Relaxed structures: ZrTiGe4

In ZrTiGe4, a fraction x of the Zr atoms was replaced by Mo. Every composition used one cell of 12 atoms with 2 of these sites, and the atoms and the lattice relaxed.

ZrTiGe4 (F222), relaxed in r2SCAN (VASP):
{"group": "F222", "cell": {"a": 5.15, "b": 8.82, "c": 8.986}, "sites": [["Ge", "8f", 0, 0.1619, 0], ["Ge", "8i", 0.25, 0.0853, 0.25], ["Ti", "4b", 0, 0, 0.5], ["Zr", "4d", 0.25, 0.25, 0.75]]}

ZrTiGe4 (F222), relaxed in PBEsol (GPAW):
{"group": "F222", "cell": {"a": 5.106, "b": 8.715, "c": 8.955}, "sites": [["Ge", "8f", 0, 0.1637, 0], ["Ge", "8i", 0.25, 0.0844, 0.25], ["Ti", "4b", 0, 0, 0.5], ["Zr", "4d", 0.25, 0.25, 0.75]]}

ZrTiGe4 (F222), relaxed in vdW-DF3-opt1 (Quantum ESPRESSO):
{"group": "F222", "cell": {"a": 5.132, "b": 8.762, "c": 8.964}, "sites": [["Ge", "8f", 0, 0.1636, 0], ["Ge", "8i", 0.25, 0.084, 0.25], ["Ti", "4b", 0, 0, 0.5], ["Zr", "4d", 0.25, 0.25, 0.75]]}

ZrTi2MoGe8 (C222), relaxed in PBEsol (GPAW):
{"group": "C222", "cell": {"a": 8.594, "b": 8.849, "c": 5.009}, "sites": [["Ge", "4e", 0.1633, 0, 0], ["Ge", "4f", 0.1718, 0.5, 0.5], ["Ge", "8l", 0.087, 0.245, 0.7451], ["Mo", "2d", 0, 0, 0.5], ["Ti", "4k", 0.25, 0.25, 0.2469], ["Zr", "2b", 0, 0.5, 0]]}

ZrTi2MoGe8 (C222), relaxed in vdW-DF3-opt1 (Quantum ESPRESSO):
{"group": "C222", "cell": {"a": 8.649, "b": 8.844, "c": 5.039}, "sites": [["Ge", "4e", 0.1635, 0, 0], ["Ge", "4f", 0.1727, 0.5, 0.5], ["Ge", "8l", 0.0869, 0.2448, 0.7453], ["Mo", "2d", 0, 0, 0.5], ["Ti", "4k", 0.25, 0.25, 0.2472], ["Zr", "2b", 0, 0.5, 0]]}

TiMoGe4 (F222), relaxed in r2SCAN (VASP):
{"group": "F222", "cell": {"a": 4.898, "b": 8.695, "c": 8.731}, "sites": [["Ge", "8f", 0, 0.1567, 0], ["Ge", "8i", 0.25, 0.088, 0.25], ["Mo", "4d", 0.25, 0.25, 0.75], ["Ti", "4b", 0, 0, 0.5]]}

TiMoGe4 (F222), relaxed in PBEsol (GPAW):
{"group": "F222", "cell": {"a": 4.879, "b": 8.535, "c": 8.752}, "sites": [["Ge", "8f", 0, 0.1599, 0], ["Ge", "8i", 0.25, 0.0851, 0.25], ["Mo", "4d", 0.25, 0.25, 0.75], ["Ti", "4b", 0, 0, 0.5]]}

TiMoGe4 (F222), relaxed in vdW-DF3-opt1 (Quantum ESPRESSO):
{"group": "F222", "cell": {"a": 4.913, "b": 8.599, "c": 8.727}, "sites": [["Ge", "8f", 0, 0.1597, 0], ["Ge", "8i", 0.25, 0.0848, 0.25], ["Mo", "4d", 0.25, 0.25, 0.75], ["Ti", "4b", 0, 0, 0.5]]}
